Relaxed structures: HfSSe

In HfSSe, every Hf atom was replaced by Ge or Re. Each began in the structure of HfSSe, and the atoms and the lattice relaxed within its symmetry.

HfSSe (P-3m1), relaxed in r2SCAN+rVV10 (our DFT code):
{"group": "P-3m1", "cell": {"a": 3.69, "c": 12.096}, "sites": [["Hf", "2c", 0, 0, 0.2609], ["S", "2d", "1/3", "2/3", 0.3755], ["Se", "2d", "1/3", "2/3", 0.872]]}

HfSSe (P-3m1), relaxed in optB88-vdW (CP2K):
{"group": "P-3m1", "cell": {"a": 3.703, "c": 12.123}, "sites": [["Hf", "2c", 0, 0, 0.2634], ["S", "2d", "1/3", "2/3", 0.378], ["Se", "2d", "1/3", "2/3", 0.8709]]}

GeSSe (P-3m1), relaxed in r2SCAN+rVV10 (our DFT code):
{"group": "P-3m1", "cell": {"a": 3.506, "c": 12.056}, "sites": [["Ge", "2c", 0, 0, 0.2606], ["S", "2d", "1/3", "2/3", 0.3737], ["Se", "2d", "1/3", "2/3", 0.8643]]}

GeSSe (P-3m1), relaxed in rVV10 (our DFT code):
{"group": "P-3m1", "cell": {"a": 3.588, "c": 11.881}, "sites": [["Ge", "2c", 0, 0, 0.2626], ["S", "2d", "1/3", "2/3", 0.3799], ["Se", "2d", "1/3", "2/3", 0.8689]]}

GeSSe (P-3m1), relaxed in optB88-vdW (CP2K):
{"group": "P-3m1", "cell": {"a": 3.585, "c": 11.892}, "sites": [["Ge", "2c", 0, 0, 0.2647], ["S", "2d", "1/3", "2/3", 0.3821], ["Se", "2d", "1/3", "2/3", 0.8657]]}

ReSSe (P-3m1), unstable to distortion according to a learned potential, relaxed in r2SCAN+rVV10 (our DFT code):
{"group": "P-3m1", "cell": {"a": 3.12, "c": 13.299}, "sites": [["Re", "2c", 0, 0, 0.268], ["S", "2d", "1/3", "2/3", 0.3834], ["Se", "2d", "1/3", "2/3", 0.8714]]}

ReSSe (P-3m1), unstable to distortion according to a learned potential, relaxed in rVV10 (our DFT code):
{"group": "P-3m1", "cell": {"a": 3.176, "c": 13.265}, "sites": [["Re", "2c", 0, 0, 0.2694], ["S", "2d", "1/3", "2/3", 0.3865], ["Se", "2d", "1/3", "2/3", 0.8733]]}

ReSSe (P-3m1), unstable to distortion according to a learned potential, relaxed in optB88-vdW (CP2K):
{"group": "P-3m1", "cell": {"a": 3.165, "c": 13.314}, "sites": [["Re", "2c", 0, 0, 0.2703], ["S", "2d", "1/3", "2/3", 0.3862], ["Se", "2d", "1/3", "2/3", 0.8707]]}

GeSSe (P-3m1), held on the lattice of HfSSe, relaxed in r2SCAN+rVV10 (our DFT code):
{"group": "P-3m1", "cell": {"a": 3.691, "c": 12.092}, "sites": [["Ge", "2c", 0, 0, 0.2624], ["S", "2d", "1/3", "2/3", 0.3722], ["Se", "2d", "1/3", "2/3", 0.8585]]}

GeSSe (P-3m1), held on the lattice of HfSSe, relaxed in rVV10 (our DFT code):
{"group": "P-3m1", "cell": {"a": 3.732, "c": 12.057}, "sites": [["Ge", "2c", 0, 0, 0.2648], ["S", "2d", "1/3", "2/3", 0.3791], ["Se", "2d", "1/3", "2/3", 0.8616]]}

GeSSe (P-3m1), held on the lattice of HfSSe, relaxed in optB88-vdW (CP2K):
{"group": "P-3m1", "cell": {"a": 3.704, "c": 12.119}, "sites": [["Ge", "2c", 0, 0, 0.2707], ["S", "2d", "1/3", "2/3", 0.3848], ["Se", "2d", "1/3", "2/3", 0.8552]]}
